InSnI2Br (Cm)

InSnI2Br was built from InSnI3 (C2/m) by replacing 33.3% of the I by Br in an ordered pattern.

How was it computed?
The geometry is from HSE06 (our DFT code, 420 eV cutoff) under symmetry constraints. Values from r2SCAN (our DFT code) and r2SCAN+SOC (our DFT code) follow a separate relaxation.

Computing times, on virtual CPUs of a shared AMD EPYC server
Method | k-points | One run
HSE06 (our DFT code) | 5×5×2 | 76 s on 4 CPUs
r2SCAN (our DFT code) | 6×6×2 | 2.1 min on 1 CPU
r2SCAN+SOC (our DFT code) | 6×6×2 | 74 s on 4 CPUs
One run is the wall time to compute the 10-atom cell from scratch, at fixed geometry with those k-points, plus any analysis of its bands, orbitals and charges, which differs between methods. Semilocal runs correct the energies, forces and stresses of HSE06 (our DFT code) for a coarse k-mesh, and a single run's time leaves them out.

The formation energy's elemental references include the Br2 molecule and the I2 molecule. The HSE06 k-mesh is coarse, which can put its gap about 0.05 eV off.

Where are the atoms?
The crystal is monoclinic (Cm). Its primitive cell in POSCAR format:
InSnI2Br
1.0
7.5934 -2.2949 -0.2781
7.5934 2.2949 -0.2781
-3.814 0 12.4039
In Sn Br I
2 2 2 4
Direct
0.0185 0.0185 0.3657
0.9789 0.9789 0.6474
0.2379 0.2379 0.1726
0.7566 0.7566 0.8314
0.142 0.142 0.8694
0.3621 0.3621 0.3765
0.8594 0.8594 0.111
0.635 0.635 0.5976
0.3883 0.3883 0.7877
0.6212 0.6212 0.2408

What is known of its stability?
At 0 K, HSE06 finds a vibration that is very soft or unstable. Its HSE06 energy of mixing from InSnI3 and InSnBr3 in the C2/m structure is +3 meV/atom.

What does the calculation predict?
Property | HSE06 | r2SCAN | r2SCAN+SOC
Band gap (eV) | 2.12 | 1.65 | 1.53
Formation energy (eV/atom) | −0.666 | −0.735 | −0.722
Volume per atom (Å³) | 42.74 | 40.78 | 40.73
Harmonic-mean electron mass (m_e) | n/a | 0.409 | n/a
Harmonic-mean hole mass (m_e) | n/a | 0.62 | n/a

In HSE06 the gap is direct. Local-orbital LDA in the program SIESTA disagrees on the volume per atom, giving 35.36 Å³.